Relaxed structures: SnBiO4

In SnBiO4, every Bi atom was replaced by As, In or Sb. Each began in the structure of SnBiO4, and the atoms and the lattice relaxed within its symmetry.

SnBiO4 (I-4m2), relaxed in r2SCAN (VASP):
{"group": "I-4m2", "cell": {"a": 4.133, "c": 10.866}, "sites": [["Bi", "2a", 0, 0, 0], ["O", "4e", 0, 0, 0.2113], ["O", "4f", 0, 0.5, 0.5582], ["Sn", "2d", 0, 0.5, 0.75]]}

SnBiO4 (I-4m2), relaxed in PBEsol (VASP):
{"group": "I-4m2", "cell": {"a": 4.141, "c": 10.88}, "sites": [["Bi", "2a", 0, 0, 0], ["O", "4e", 0, 0, 0.2097], ["O", "4f", 0, 0.5, 0.5581], ["Sn", "2d", 0, 0.5, 0.75]]}

SnBiO4 (I-4m2), relaxed in optB88-vdW (SIESTA):
{"group": "I-4m2", "cell": {"a": 4.241, "c": 11.1}, "sites": [["Bi", "2a", 0, 0, 0], ["O", "4e", 0, 0, 0.209], ["O", "4f", 0, 0.5, 0.5589], ["Sn", "2d", 0, 0.5, 0.75]]}

SnAsO4 (I-4m2), unstable to distortion according to a learned potential, relaxed in PBEsol (VASP):
{"group": "I-4m2", "cell": {"a": 3.947, "c": 9.993}, "sites": [["As", "2a", 0, 0, 0], ["O", "4e", 0, 0, 0.1979], ["O", "4f", 0, 0.5, 0.5382], ["Sn", "2d", 0, 0.5, 0.75]]}

SnAsO4 (I-4m2), unstable to distortion according to a learned potential, relaxed in optB88-vdW (SIESTA):
{"group": "I-4m2", "cell": {"a": 4.041, "c": 10.198}, "sites": [["As", "2a", 0, 0, 0], ["O", "4e", 0, 0, 0.1982], ["O", "4f", 0, 0.5, 0.5395], ["Sn", "2d", 0, 0.5, 0.75]]}

SnInO4 (I-4m2), relaxed in PBEsol (VASP):
{"group": "I-4m2", "cell": {"a": 4.075, "c": 10.452}, "sites": [["In", "2a", 0, 0, 0], ["O", "4e", 0, 0, 0.214], ["O", "4f", 0, 0.5, 0.5541], ["Sn", "2d", 0, 0.5, 0.75]]}

SnInO4 (I-4m2), relaxed in optB88-vdW (SIESTA):
{"group": "I-4m2", "cell": {"a": 4.17, "c": 10.608}, "sites": [["In", "2a", 0, 0, 0], ["O", "4e", 0, 0, 0.2139], ["O", "4f", 0, 0.5, 0.5531], ["Sn", "2d", 0, 0.5, 0.75]]}

SnSbO4 (I-4m2), unstable to distortion according to a learned potential, relaxed in PBEsol (VASP):
{"group": "I-4m2", "cell": {"a": 4.068, "c": 10.544}, "sites": [["O", "4e", 0, 0, 0.2031], ["O", "4f", 0, 0.5, 0.5491], ["Sb", "2a", 0, 0, 0], ["Sn", "2d", 0, 0.5, 0.75]]}

SnSbO4 (I-4m2), unstable to distortion according to a learned potential, relaxed in optB88-vdW (SIESTA):
{"group": "I-4m2", "cell": {"a": 4.163, "c": 10.781}, "sites": [["O", "4e", 0, 0, 0.2028], ["O", "4f", 0, 0.5, 0.5505], ["Sb", "2a", 0, 0, 0], ["Sn", "2d", 0, 0.5, 0.75]]}

SnSbO4 (I-4m2), held on the lattice of SnBiO4, relaxed in r2SCAN (VASP):
{"group": "I-4m2", "cell": {"a": 4.134, "c": 10.866}, "sites": [["O", "4e", 0, 0, 0.1999], ["O", "4f", 0, 0.5, 0.552], ["Sb", "2a", 0, 0, 0], ["Sn", "2d", 0, 0.5, 0.75]]}

SnSbO4 (I-4m2), held on the lattice of SnBiO4, relaxed in PBEsol (VASP):
{"group": "I-4m2", "cell": {"a": 4.141, "c": 10.88}, "sites": [["O", "4e", 0, 0, 0.1986], ["O", "4f", 0, 0.5, 0.5521], ["Sb", "2a", 0, 0, 0], ["Sn", "2d", 0, 0.5, 0.75]]}

SnSbO4 (I-4m2), held on the lattice of SnBiO4, relaxed in optB88-vdW (SIESTA):
{"group": "I-4m2", "cell": {"a": 4.241, "c": 11.102}, "sites": [["O", "4e", 0, 0, 0.1988], ["O", "4f", 0, 0.5, 0.5533], ["Sb", "2a", 0, 0, 0], ["Sn", "2d", 0, 0.5, 0.75]]}
